Relaxed structures: Hf6CN2

Films of Hf6CN2 with (11-20) faces were cut to different thicknesses. Each has the bulk's composition, and bare surfaces. Indices refer to the conventional cell of the ordered crystal (P-31m). On the hexagonal axes of the simpler crystal in which C and N aren't told apart, (11-20) is of the type {10-10}. The in-plane lattice was held at the bulk's, and all atoms relaxed.

The (11-20) surface of Hf6CN2 (P-31m), 5.6 Å film, relaxed in r2SCAN:
18
Lattice="5.2112 0 0 0 9.717 0 0 0 17.6428" pbc="T T F"
Hf 1.236 3.212 6.696
Hf 1.236 6.505 6.696
Hf 1.266 0 6.783
C 0.014 4.859 7.282
N 0.084 1.601 7.416
N 0.084 8.116 7.416
Hf 3.9 3.214 8.261
Hf 3.9 6.503 8.261
Hf 3.938 0 8.359
Hf 1.273 4.859 9.284
Hf 1.312 1.644 9.382
Hf 1.312 8.073 9.382
N 5.127 3.257 10.227
N 5.127 6.46 10.227
C 5.197 0 10.361
Hf 3.975 1.646 10.947
Hf 3.945 4.859 10.859
Hf 3.975 8.071 10.947

The (11-20) surface of Hf6CN2 (P-31m), 5.6 Å film, relaxed in PBEsol:
18
Lattice="5.187 0 0 0 9.6336 0 0 0 17.6428" pbc="T T F"
Hf 1.241 3.189 6.712
Hf 1.241 6.445 6.712
Hf 1.27 0 6.799
C 0.006 4.817 7.308
N 0.066 1.592 7.423
N 0.066 8.042 7.423
Hf 3.934 0 8.347
Hf 3.891 3.183 8.263
Hf 3.891 6.451 8.263
Hf 1.253 4.817 9.296
Hf 1.296 1.634 9.38
Hf 1.296 8 9.38
N 5.121 3.225 10.22
N 5.121 6.408 10.22
C 5.181 0 10.335
Hf 3.916 4.817 10.843
Hf 3.946 1.628 10.931
Hf 3.946 8.006 10.931

The (11-20) surface of Hf6CN2 (P-31m), 8.3 Å film, relaxed in r2SCAN:
27
Lattice="5.2112 0 0 0 9.717 0 0 0 20.4239" pbc="T T F"
Hf 1.231 0 6.703
Hf 1.228 3.211 6.674
Hf 1.228 6.506 6.674
C 0.013 4.859 7.304
N 0.059 1.616 7.388
N 0.059 8.101 7.388
Hf 3.924 0 8.316
Hf 3.923 3.229 8.332
Hf 3.923 6.488 8.332
Hf 1.296 1.623 9.327
Hf 1.294 4.859 9.304
Hf 1.296 8.094 9.327
C 0 0 10.212
N 0 3.245 10.212
N 0 6.472 10.212
Hf 3.916 1.623 11.097
Hf 3.917 4.859 11.12
Hf 3.916 8.094 11.097
Hf 1.287 0 12.108
Hf 1.288 3.229 12.092
Hf 1.288 6.488 12.092
N 5.152 1.616 13.036
N 5.152 8.101 13.036
C 5.198 4.859 13.12
Hf 3.98 0 13.721
Hf 3.984 3.211 13.75
Hf 3.984 6.506 13.75

The (11-20) surface of Hf6CN2 (P-31m), 8.3 Å film, relaxed in PBEsol:
27
Lattice="5.187 0 0 0 9.6336 0 0 0 20.4239" pbc="T T F"
Hf 1.25 0 6.736
Hf 1.247 3.189 6.701
Hf 1.247 6.445 6.701
C 0.011 4.817 7.337
N 0.051 1.609 7.405
N 0.051 8.025 7.405
Hf 3.936 0 8.314
Hf 3.928 3.197 8.34
Hf 3.928 6.437 8.34
Hf 1.291 1.609 9.329
Hf 1.285 4.817 9.307
Hf 1.291 8.024 9.329
C 0 0 10.212
N 0 3.215 10.212
N 0 6.418 10.212
Hf 3.896 1.609 11.095
Hf 3.902 4.817 11.117
Hf 3.896 8.024 11.095
Hf 1.251 0 12.11
Hf 1.259 3.197 12.083
Hf 1.259 6.437 12.083
N 5.136 1.609 13.019
N 5.136 8.025 13.019
C 5.176 4.817 13.087
Hf 3.937 0 13.688
Hf 3.94 3.189 13.723
Hf 3.94 6.445 13.723

The (11-20) surface of Hf6CN2 (P-31m), 11.1 Å film, relaxed in r2SCAN:
36
Lattice="5.2112 0 0 0 9.717 0 0 0 23.205" pbc="T T F"
Hf 1.24 0 6.711
Hf 1.228 3.212 6.671
Hf 1.228 6.505 6.671
C 0.008 4.859 7.279
N 0.064 1.607 7.376
N 0.064 8.11 7.376
Hf 3.929 0 8.324
Hf 3.922 3.223 8.321
Hf 3.922 6.494 8.321
Hf 1.308 1.622 9.305
Hf 1.294 4.859 9.263
Hf 1.308 8.095 9.305
C 5.196 0 10.214
N 5.195 3.238 10.201
N 5.195 6.479 10.201
Hf 3.945 1.621 11.128
Hf 3.939 4.859 11.097
Hf 3.945 8.096 11.128
Hf 1.272 0 12.108
Hf 1.266 3.237 12.077
Hf 1.266 6.48 12.077
N 0.016 1.621 13.004
C 0.015 4.859 12.991
N 0.016 8.096 13.004
Hf 3.918 0 13.942
Hf 3.904 3.237 13.9
Hf 3.904 6.48 13.9
Hf 1.289 1.635 14.884
Hf 1.282 4.859 14.882
Hf 1.289 8.082 14.884
N 5.147 3.251 15.829
N 5.147 6.466 15.829
C 5.204 0 15.926
Hf 3.983 1.646 16.534
Hf 3.971 4.859 16.494
Hf 3.983 8.071 16.534

The (11-20) surface of Hf6CN2 (P-31m), 11.1 Å film, relaxed in PBEsol:
36
Lattice="5.187 0 0 0 9.6336 0 0 0 23.205" pbc="T T F"
Hf 1.26 3.189 6.712
Hf 1.26 6.445 6.712
Hf 1.274 0 6.757
C 0.016 4.817 7.321
N 0.066 1.599 7.404
N 0.066 8.034 7.404
Hf 3.953 0 8.325
Hf 3.94 3.191 8.334
Hf 3.94 6.442 8.334
Hf 1.315 1.608 9.322
Hf 1.296 4.817 9.283
Hf 1.315 8.025 9.322
C 0.004 0 10.224
N 0 3.209 10.212
N 0 6.424 10.212
Hf 3.934 1.606 11.13
Hf 3.925 4.817 11.098
Hf 3.934 8.027 11.13
Hf 1.262 0 12.107
Hf 1.253 3.21 12.075
Hf 1.253 6.423 12.075
N 0 1.608 12.993
C 5.183 4.817 12.981
N 0 8.026 12.993
Hf 3.891 0 13.922
Hf 3.872 3.208 13.883
Hf 3.872 6.425 13.883
Hf 1.247 1.625 14.871
Hf 1.234 4.817 14.88
Hf 1.247 8.008 14.871
N 5.121 3.218 15.801
N 5.121 6.416 15.801
C 5.171 0 15.884
Hf 3.913 4.817 16.448
Hf 3.927 1.628 16.493
Hf 3.927 8.006 16.493

The (11-20) surface of Hf6CN2 (P-31m), 11.1 Å film, relaxed in r2SCAN+SOC:
36
Lattice="5.2068 0 0 0 9.7088 0 0 0 23.205" pbc="T T F"
Hf 1.24 0 6.711
Hf 1.23 3.21 6.673
Hf 1.23 6.499 6.673
C 0.01 4.854 7.285
N 0.066 1.606 7.381
N 0.066 8.103 7.381
Hf 3.926 0 8.326
Hf 3.92 3.221 8.323
Hf 3.92 6.488 8.323
Hf 1.308 1.62 9.307
Hf 1.293 4.854 9.267
Hf 1.308 8.088 9.307
C 5.193 0 10.215
N 5.192 3.235 10.202
N 5.192 6.474 10.202
Hf 3.942 1.62 11.128
Hf 3.936 4.854 11.098
Hf 3.942 8.089 11.128
Hf 1.271 0 12.107
Hf 1.265 3.235 12.077
Hf 1.265 6.474 12.077
N 0.015 1.619 13.003
C 0.013 4.854 12.991
N 0.015 8.089 13.003
Hf 3.913 0 13.938
Hf 3.899 3.234 13.898
Hf 3.899 6.475 13.898
Hf 1.287 1.634 14.882
Hf 1.281 4.854 14.879
Hf 1.287 8.075 14.882
N 5.141 3.249 15.824
N 5.141 6.46 15.824
C 5.196 0 15.92
Hf 3.977 1.644 16.532
Hf 3.966 4.854 16.494
Hf 3.977 8.064 16.532
